Computed properties of ZrVW2 (P4/mmm)

ZrVW2 was built from NbVW2 (P4/mmm) by replacing Nb by Zr.

Structure relaxed by r2SCAN in our DFT code. Relaxed separately: the hybrid HSE06 (our DFT code).

Computing times, on virtual CPUs of a shared AMD EPYC server
Method | k-points | One run
r2SCAN (our DFT code) | 13×13×6 | 42 s on 1 CPU
LAK (VASP) | 13×13×6 | not given
HSE06 (our DFT code) | 11×11×5 | 51 s on 4 CPUs
HSE12 (our DFT code) | 11×11×5 | 40 s on 4 CPUs
PBEsol+DMFT (w2dynamics) | 16×16×8 | not given
One run is the wall time to compute the 4-atom cell from scratch, at fixed geometry with those k-points, plus any analysis of its bands, orbitals and charges, which differs between methods. DMFT's k-points and times are for primitive cells, which can have fewer atoms, and one run covers its bands and all the iterations of its loop.

The plasma energy is the unscreened one, from the bands' slopes on the Fermi surface, which was sampled on a fine grid of its own, and not on the k-mesh. It is not the plasmon's energy, which is shifted by transitions between bands. Among metals that have been measured, Drude fits to optical data mostly come within 10% of such values for simple and noble metals. They are up to about 40% lower for transition metals and their compounds, and lower still for strongly correlated ones. The mean over directions is a root mean square. Spin-orbit coupling can matter with W: in tests on metals with 5d elements, it lowered the plasma energy by 5% typically and 17% at most. The resistivity is only the part that phonons cause in a perfect, ordered crystal, by the Boltzmann equation with harmonic phonons and no thermal expansion. In tests, half of 74 compounds measured 1.1 to 2 times r2SCAN's value, or 1.2 to 2.1 times PBEsol's, in part from their defects. A quarter measured more, carbides often several times as much, and a few about a third less than was computed. Spin-orbit coupling is left out, and can matter with W: in tests with Ta, W, Re, Ir and Pt, leaving it out put the resistivity 4 to 36% low. With a mean free path under about 3 nm a real metal's resistivity begins to saturate. That is left out, and may be why PBEsol puts titanium's and vanadium's about 25% high. Vanadium's is 60% high in r2SCAN, which makes its coupling too strong. The mean over directions is the inverse of the mean conductivity, and is near a polycrystal's value. HSE06 tends to make a metal's bands too wide and its moments too large, so a GGA is often nearer to measurement.

{"space_group": "P4/mmm (No. 123)", "abc_angstrom": [3.153, 3.153, 6.678], "angles": [90, 90, 90], "sites": [["V", "1b", 0, 0, 0.5], ["Zr", "1a", 0, 0, 0], ["W", "2h", 0.5, 0.5, 0.2801]]}

Property | r2SCAN | HSE06
Formation energy (eV/atom) | 0.162 | 0.189
Volume per atom (Å³) | 16.60 | 16.50
Resistivity from phonons at 300 K (mean over directions), in μΩ cm | 27.7 | n/a
Drude plasma energy (mean over directions), in eV | 6.73 | n/a

It has no band gap in r2SCAN, and the states at the Fermi level are mainly W d and V d. It has none in HSE06 or HSE12 either. The machine-learned potential SevenNet-l3i5 disagrees on the formation energy, giving −0.031 eV/atom. Dynamical mean-field theory (PBEsol+DMFT in w2dynamics; U = 4.9 eV and J = 0.64 eV on V d) describes the paramagnet at 600 K. Such results depend on U and J. The paramagnet is a Fermi liquid. It has a mass enhancement of 1.1 and no large unscreened d moment.

At 0 K, r2SCAN finds no imaginary vibration in a supercell of 128 atoms, though HSE06 finds it unstable against strain. In r2SCAN it is unstable against its elements.